Crystal record: TiC2O6 (C222)

TiC2O6 was built from GeSi2O6 (C222; itself made from SiO2 by substitution) by replacing Ge by Ti, then replacing Si by C.

VASP relaxed the cell in PBEsol, with PBE PAW potentials (C, O, Ti_sv), a 520 eV cutoff, Gaussian smearing of 0.02 eV. That geometry also served for the hybrid HSE06 (our DFT code). A copy was also relaxed with the machine-learned potential SevenNet-l3i5.

Computing times, on virtual CPUs of a shared Intel Xeon (Granite Rapids) server
Method | k-points | One run
PBEsol (VASP) | 5×5×4 | not given
r2SCAN (our DFT code) | 5×5×4 | 25 s on 1 CPU
HSE06 (our DFT code) | 3×3×2 | 41 s on 1 CPU
SevenNet-l3i5 | n/a | under 1 s on 1 CPU
One run is the wall time to compute the 9-atom cell from scratch, at fixed geometry with those k-points, plus any analysis of its bands, orbitals and charges, which differs between methods.

A machine-learned potential finds that this structure, once disturbed, distorts and gains at least 90 meV per atom. The formation energy's elemental references include diamond-cubic C. In PBEsol, the conduction edge lies off the points of symmetry and was only roughly located, which at times puts the electron mass 10% or more off.

The crystal is orthorhombic (C222). Its primitive cell in POSCAR format:
TiC2O6
1.0
2.1212 -4.4898 0
2.1212 4.4898 0
0 0 5.3705
O C Ti
6 2 1
Direct
0.4661 0.2038 0.7841
0.2038 0.4661 0.2159
0.1887 0.8113 0.5
0.5339 0.7962 0.7841
0.7962 0.5339 0.2159
0.8113 0.1887 0.5
0.5 0 0.6424
0 0.5 0.3576
0.5 0.5 0

Ti has 4 O at 1.80 Å; C has 4 O at 1.36 to 1.42 Å.

At 0 K, PBEsol in our DFT code finds it unstable, with imaginary vibration at the zone centre (down to 98i cm⁻¹).

Band gap (eV): PBEsol gives 2.75, HSE06 gives 4.38
Formation energy (eV/atom): PBEsol gives −1.619, SevenNet-l3i5 gives −1.524
Volume per atom (Å³): PBEsol gives 11.37, SevenNet-l3i5 gives 11.42
Harmonic-mean electron mass (m_e): PBEsol gives 1.867
Harmonic-mean hole mass (m_e): PBEsol gives 1.98
Highest TO phonon at Γ (cm⁻¹): SevenNet-l3i5 gives 1261

In PBEsol the gap is indirect; the valence edge is mainly O p; the conduction edge is mainly Ti d.